YZrZn2 (Amm2)

This crystal was derived from YZrPd2 (Amm2) by replacing Pd by Zn.

Method
Structure relaxed by r2SCAN in a DFT program. Relaxed separately: the hybrid HSE06.

Computing times, on virtual CPUs of a shared AMD EPYC server
Method | k-points | One run
r2SCAN | 8×11×11 | 90 s on 1 CPU
r2SCAN+SOC | 8×11×11 | 2.2 min on 2 CPUs
HSE06 | 7×9×9 | 86 s on 4 CPUs
HISS | 7×9×9 | 87 s on 4 CPUs
One run is the wall time to compute the 4-atom cell from scratch, at fixed geometry with those k-points, plus any analysis of its bands, orbitals and charges, which differs between methods.

The plasma energy is the unscreened one, from the bands' slopes on the Fermi surface, which was sampled on a fine grid of its own, and not on the k-mesh. It is not the plasmon's energy, which is shifted by transitions between bands. Among metals that have been measured, Drude fits to optical data mostly come within 10% of such values for simple and noble metals. They are up to about 40% lower for transition metals and their compounds, and lower still for strongly correlated ones. The mean over directions is a root mean square. The product ρλ of resistivity and mean free path follows from the Fermi surface alone, which was sampled on a fine grid of its own, and not on the k-mesh. It assumes one mean free path λ for all electrons, and gives neither ρ nor λ by itself. The smaller it is, the less resistivity a thin film's or wire's surfaces add. As a guide to real films it is rough: among metals that have been measured, fits to resistivity against thickness match it for some, and are larger for most, at times tenfold. The mean over directions is a harmonic one. HSE06 tends to make a metal's bands too wide and its moments too large, so a GGA is often nearer to measurement.

Structure
The crystal is orthorhombic (Amm2). Its primitive cell in JSON:
{"lattice_angstrom": [[4.285, 0.0, 0.0], [0.0, 1.7573, 5.5365], [0.0, -1.7573, 5.5365]], "species": ["Y", "Zr", "Zn", "Zn"], "fractional": [[0.0, 0.0151, 0.0151], [0.5, 0.7103, 0.7103], [0.0, 0.2845, 0.2845], [0.5, 0.4228, 0.4228]]}

Properties
Method | Formation energy (eV/atom) | Volume per atom (Å³) | Drude plasma energy (mean over directions), in eV | Resistivity times mean free path, ρλ (mean over directions), in 10⁻¹⁶ Ω m²
r2SCAN | −0.251 | 20.85 | 3.21 | 13.7
HSE06 | −0.209 | 21.17 | n/a | n/a

It has no band gap in r2SCAN, and the states at the Fermi level are mainly Zr d and Y d. It has none in HSE06 or HISS either.

Stability
At 0 K, PBEsol in a DFT program finds an imaginary vibration in a supercell of 192 atoms, which may only come from too few k-points.